Crystal record: Gd2Re2O7Br2 (C2/m)

The starting structure is that of Nd2Ta2O7Cl2 (C2/m), with Nd replaced by Gd, Ta replaced by Re, and Cl replaced by Br.

VASP relaxed the atoms and the lattice in PBE+U, with PBE PAW potentials (O, Br, Gd, Re), a 520 eV cutoff, Gaussian smearing of 0.05 eV, U = 6 eV on Gd f and 6×4×6 k-points along the computed cell's own vectors. The spins are collinear and spin–orbit coupling is left out, so no moment has an orbital part. An atom's moment is the part within a sphere round it, so the atoms' moments needn't add up to the cell's. In a test, a search of spin orders like the one below ended with antiparallel spins for three in four known antiferromagnets, and with parallel ones for seven in eight ferromagnets.

Computing times, on virtual CPUs of a shared server
Method | k-points | Work | Runs | Total CPU time
PBE+U (VASP) | 6×4×6 | 1 cell of 13 atoms, relaxed | 7 | 18 h
A total includes any relaxation, mostly from another method's geometry, and further runs for band edges, spin states, other properties or references, whose cells and meshes can differ.

The PBE+U formation energy is against the pure elements, each relaxed by the same method. It includes the fitted corrections of Wang et al. (2021) that the Materials Project uses: −0.687 eV for each O and −0.534 eV for each Br. In a test on known compounds, such values lay typically 0.05 eV per atom from measured enthalpies, and over 0.18 in one case of ten. It doesn't show whether the crystal is stable against other compounds.

The crystal is monoclinic (C2/m). Its 13-atom cell in JSON:
{"lattice_angstrom": [[0.0, 3.8588, 0.0], [-2.8242, 0.0, 6.0863], [8.0424, -1.9294, 0.0942]], "species": ["O", "O", "O", "O", "O", "O", "O", "Br", "Br", "Gd", "Gd", "Re", "Re"], "fractional": [[0.5407, 0.8192, 0.0814], [0.4593, 0.1808, 0.9186], [0.0794, 0.1429, 0.1587], [0.0, 0.5, 0.0], [0.1758, 0.9298, 0.3517], [0.9206, 0.8571, 0.8413], [0.8242, 0.0702, 0.6483], [0.3266, 0.4392, 0.6532], [0.6734, 0.5608, 0.3468], [0.6923, 0.1511, 0.3847], [0.3077, 0.8489, 0.6153], [0.0373, 0.8081, 0.0746], [0.9627, 0.1919, 0.9254]]}

Spin moments in μB, in the same order of atoms:
PBE+U: 0.00 0.00 0.02 −0.03 0.00 0.02 0.00 −0.02 −0.02 6.85 6.85 0.30 0.30

Property | Method and value
Net spin moment of the 13-atom cell | PBE+U gives 14.78 μB
Formation energy | PBE+U gives −2.488 eV/atom
Volume | PBE+U gives 14.61 Å³ per atom

In PBE+U the state given has parallel spins, and no gap or one of under 0.1 eV. Its spins started with sizes of 7 μB on Gd and 1 μB on Re. The crystal was first relaxed from a start with parallel spins, and two other patterns of signs were then tried at that geometry. The first state is the one given. The nearest other had antiparallel spins that cancel, and lay 5 meV per atom of Gd above it. So small a difference leaves the true order open. The relaxation kept the symmetry of the atoms and their starting spins. Any distortions of under 0.02 Å were then averaged out.